SrAu2CuGe (Imm2)

SrAu2CuGe was modelled from SrAu2AgGe (Imm2) by replacing Ag by Cu.

The geometry is from r2SCAN (500 eV cutoff) under symmetry constraints. Values from PBEsol follow a separate relaxation.

Computing times, on virtual CPUs of a shared AMD EPYC server
Method | k-points | One run
r2SCAN | 8×8×8 | 1.7 min on 1 CPU
PBEsol | 8×8×8 | 66 s on 1 CPU
r2SCAN+SOC | 8×8×8 | 1.9 min on 2 CPUs
HSE06 | 7×7×7 | 1.8 min on 4 CPUs
One run is the wall time to compute the 5-atom cell from scratch, at fixed geometry with those k-points, plus any analysis of its bands, orbitals and charges, which differs between methods.

A machine-learned potential finds that this structure, once disturbed, distorts and gains at least 11 meV per atom. The plasma energy is the unscreened one, from the bands' slopes on the Fermi surface, which was sampled on a fine grid of its own, and not on the k-mesh. It is not the plasmon's energy, which is shifted by transitions between bands. Among metals that have been measured, Drude fits to optical data mostly come within 10% of such values for simple and noble metals. They are up to about 40% lower for transition metals and their compounds, and lower still for strongly correlated ones. The mean over directions is a root mean square. Spin-orbit coupling can matter with Au: in tests on metals with 5d elements, it lowered the plasma energy by 5% typically and 17% at most. The product ρλ of resistivity and mean free path follows from the Fermi surface alone, which was sampled on a fine grid of its own, and not on the k-mesh. It assumes one mean free path λ for all electrons, and gives neither ρ nor λ by itself. The smaller it is, the less resistivity a thin film's or wire's surfaces add. As a guide to real films it is rough: among metals that have been measured, fits to resistivity against thickness match it for some, and are larger for most, at times tenfold. The mean over directions is a harmonic one. Spin-orbit coupling can matter with Au: in tests on W and Pt, it raised ρλ by 10 to 25%.

The crystal is orthorhombic (Imm2). Its primitive cell in extended XYZ format, in Å:
5
Lattice="-4.5659 0 0 0 4.4925 0 2.283 -2.2462 -5.1021" pbc="T T T"
Ge -2.283 2.246 -1.469
Sr 0 0 -0.005
Cu -2.283 0 -2.501
Au 0 0 -4.045
Au 0 2.246 -2.457

At 0 K, PBEsol finds a vibration that is very soft or unstable.

Property | Method and value
Formation energy (eV/atom) | r2SCAN gives −0.435, PBEsol gives −0.401
Volume per atom (Å³) | r2SCAN gives 20.93, PBEsol gives 20.29
Drude plasma energy (mean over directions), in eV | r2SCAN gives 4.76, PBEsol gives 5.12
Resistivity times mean free path, ρλ (mean over directions), in 10⁻¹⁶ Ω m² | r2SCAN gives 16.0, PBEsol gives 13.7

It has no band gap in r2SCAN. It has none in HSE06 either.